Relaxed structures: TiTaWAl

In TiTaWAl, every Ta atom was replaced by Nb or Mo. Each began in the structure of TiTaWAl, and the atoms and the lattice relaxed within its symmetry.

TiTaWAl (P4mm), relaxed in BEEF-vdW (VASP):
{"group": "P4mm", "cell": {"a": 3.298, "c": 6.116}, "sites": [["Al", "1b", 0.5, 0.5, 0.7469], ["Ta", "1a", 0, 0, 0.4842], ["Ti", "1a", 0, 0, 0.9988], ["W", "1b", 0.5, 0.5, 0.2394]]}

TiTaWAl (P4mm), relaxed in rSCAN (GPAW):
{"group": "P4mm", "cell": {"a": 3.284, "c": 6.092}, "sites": [["Al", "1b", 0.5, 0.5, 0.7457], ["Ta", "1a", 0, 0, 0.4828], ["Ti", "1a", 0, 0, 0.0003], ["W", "1b", 0.5, 0.5, 0.2406]]}

TiNbWAl (P4mm), relaxed in BEEF-vdW (VASP):
{"group": "P4mm", "cell": {"a": 3.29, "c": 6.139}, "sites": [["Al", "1b", 0.5, 0.5, 0.747], ["Nb", "1a", 0, 0, 0.4846], ["Ti", "1a", 0, 0, 0.9995], ["W", "1b", 0.5, 0.5, 0.2383]]}

TiMoWAl (P4mm), relaxed in PBEsol (our DFT code):
{"group": "P4mm", "cell": {"a": 3.203, "c": 6.022}, "sites": [["Al", "1b", 0.5, 0.5, 0.735], ["Mo", "1a", 0, 0, 0.4886], ["Ti", "1a", 0, 0, 0.9998], ["W", "1b", 0.5, 0.5, 0.246]]}

TiMoWAl (P4mm), relaxed in BEEF-vdW (VASP):
{"group": "P4mm", "cell": {"a": 3.241, "c": 6.057}, "sites": [["Al", "1b", 0.5, 0.5, 0.7358], ["Mo", "1a", 0, 0, 0.4903], ["Ti", "1a", 0, 0, 0.9974], ["W", "1b", 0.5, 0.5, 0.2459]]}

TiMoWAl (P4mm), relaxed in rSCAN (GPAW):
{"group": "P4mm", "cell": {"a": 3.225, "c": 6.033}, "sites": [["Al", "1b", 0.5, 0.5, 0.7344], ["Mo", "1a", 0, 0, 0.4892], ["Ti", "1a", 0, 0, 0.999], ["W", "1b", 0.5, 0.5, 0.2469]]}
